Relaxed structures: LaGa

In LaGa, every Ga atom was replaced by Al or Au. Each began in the structure of LaGa, and the atoms and the lattice relaxed within its symmetry.

LaGa (Cmcm), relaxed in PBEsol:
{"group": "Cmcm", "cell": {"a": 4.462, "b": 11.392, "c": 4.17}, "sites": [["Ga", "4c", 0, 0.4336, 0.25], ["La", "4c", 0, 0.1443, 0.25]]}

LaAl (Cmcm), relaxed in PBEsol:
{"group": "Cmcm", "cell": {"a": 4.493, "b": 11.671, "c": 4.297}, "sites": [["Al", "4c", 0, 0.4355, 0.25], ["La", "4c", 0, 0.1467, 0.25]]}

LaAl (Cmcm), held on the lattice of LaGa, relaxed in PBEsol:
{"group": "Cmcm", "cell": {"a": 4.462, "b": 11.392, "c": 4.17}, "sites": [["Al", "4c", 0, 0.4345, 0.25], ["La", "4c", 0, 0.1495, 0.25]]}
